Relaxed structures: SrRuO3

In SrRuO3, every Sr atom was replaced by Ca, Ba or Pb. Each began in the structure of SrRuO3, and the atoms and the lattice relaxed within its symmetry.

CaRuO3 (Pm-3m), held on the lattice of SrRuO3, spin-polarized, relaxed in PBE (VASP):
{"group": "Pm-3m", "cell": {"a": 3.974}, "sites": [["Ca", "1b", 0.5, 0.5, 0.5], ["O", "3d", 0, 0, 0.5], ["Ru", "1a", 0, 0, 0]]}
